Cubic Co3Pd from first principles

Co3Pd was modelled from Pd (Fm-3m) by replacing 75% of the Pd by Co in an ordered pattern.

The geometry is from PBEsol (VASP, 450 eV cutoff) under symmetry constraints. Values from the machine-learned potential SevenNet-0 and rSCAN (VASP) follow a separate relaxation.

Computing times, on virtual CPUs of a shared server
Method | k-points | One run
PBEsol (VASP) | 9×9×9 | 27 s on 1 CPU
rSCAN (VASP) | 9×9×9 | 2.7 min on 1 CPU
SevenNet-0 | n/a | under 1 s on 1 CPU
One run is the wall time to compute the 4-atom cell from scratch, at fixed geometry with those k-points, plus any analysis of its bands, orbitals and charges, which differs between methods.

The plasma energy is the unscreened one, from the bands' slopes on the Fermi surface, which was sampled on a fine grid of its own, and not on the k-mesh. It is not the plasmon's energy, which is shifted by transitions between bands. Among metals that have been measured, Drude fits to optical data mostly come within 10% of such values for simple and noble metals. They are up to about 40% lower for transition metals and their compounds, and lower still for strongly correlated ones. Bulk Co3Pd was computed with parallel spins. At its relaxed geometry under PBEsol, the lower of two antiparallel starts ends about 145 meV per magnetic atom higher, and no other order was tried.

The crystal is cubic (Pm-3m). Its primitive cell in extended XYZ format, in Å:
4
Lattice="0 -3.5883 0 -3.5883 0 0 0 0 -3.5883" pbc="T T T"
Co 0 0 0
Co -1.794 0 -1.794
Co 0 -1.794 -1.794
Pd -1.794 -1.794 0

Property | PBEsol | SevenNet-0 | rSCAN
Formation energy (eV/atom) | 0.075 | 0.058 | 0.025
Spin moment per atom (μB) | 1.36 | n/a | 1.50
Volume per atom (Å³) | 11.55 | 12.10 | 11.95
Drude plasma energy (mean over directions), in eV | 6.67 | n/a | n/a

It has no band gap in PBEsol, and the states at the Fermi level are mainly Co d.

At 0 K, PBEsol finds no imaginary vibration at the zone centre. In PBEsol it is unstable against its elements.